Relaxed structures: NbWS4

The amount of Sb in NbWS4 was varied, by putting it in place of one S atom (next to 3 Nb) in cells of 24 and 6 atoms. In each cell the atoms and the lattice relaxed.

Sb substituting for S (next to 3 Nb) in NbWS4 (P-6m2), 6.25% Sb, relaxed in PBE+D3(BJ) (GPAW):
{"group": "P3m1", "cell": {"a": 6.384, "c": 12.464}, "sites": [["Nb", "1a", 0, 0, 0.5087], ["Nb", "3d", 0.0048, 0.5024, 0.5142], ["S", "1a", 0, 0, 0.1199], ["S", "1a", 0, 0, 0.868], ["S", "1b", "1/3", "2/3", 0.6424], ["S", "3d", 0.0003, 0.5001, 0.8683], ["S", "3d", 0.3307, 0.1653, 0.3789], ["S", "3d", 0.336, 0.168, 0.6388], ["S", "3d", 0.5008, 0.0016, 0.1187], ["Sb", "1b", "1/3", "2/3", 0.3302], ["W", "1b", "1/3", "2/3", 0.9938], ["W", "3d", 0.3324, 0.1662, 0.9934]]}

Sb substituting for S (next to 3 Nb) in NbWS4 (P-6m2), 25% Sb, relaxed in PBE+D3(BJ) (GPAW):
6
Lattice="3.1714 0 0 -1.5857 2.7465 0 0 0 13.0576" pbc="T T T"
S 0 1.831 1.438
Sb 0 0 4.555
Nb 0 1.831 6.922
S 0 0 8.509
S 0 1.831 11.356
W 0 0 12.923
